Relaxed structures: K3NbO8

In K3NbO8, every K atom was replaced by Na or Rb. Each began in the structure of K3NbO8, and the atoms and the lattice relaxed within its symmetry.

K3NbO8 (I-42m), relaxed in vdW-DF3-opt2 (Quantum ESPRESSO):
{"group": "I-42m", "cell": {"a": 6.784, "c": 7.686}, "sites": [["K", "2b", 0, 0, 0.5], ["K", "4d", 0, 0.5, 0.25], ["Nb", "2a", 0, 0, 0], ["O", "8i", 0.141, 0.141, 0.8061], ["O", "8i", 0.2147, 0.2147, 0.9797]]}

Na3NbO8 (I-42m), unstable to distortion according to a learned potential, relaxed in vdW-DF3-opt2 (Quantum ESPRESSO):
{"group": "I-42m", "cell": {"a": 6.193, "c": 7.717}, "sites": [["Na", "2b", 0, 0, 0.5], ["Na", "4d", 0, 0.5, 0.25], ["Nb", "2a", 0, 0, 0], ["O", "8i", 0.1568, 0.1568, 0.8073], ["O", "8i", 0.2331, 0.2331, 0.9834]]}

Rb3NbO8 (I-42m), held on the lattice of K3NbO8, relaxed in r2SCAN (our DFT code):
{"group": "I-42m", "cell": {"a": 6.809, "c": 7.764}, "sites": [["Nb", "2a", 0, 0, 0], ["O", "8i", 0.1389, 0.1389, 0.8106], ["O", "8i", 0.2117, 0.2117, 0.9785], ["Rb", "2b", 0, 0, 0.5], ["Rb", "4d", 0, 0.5, 0.25]]}
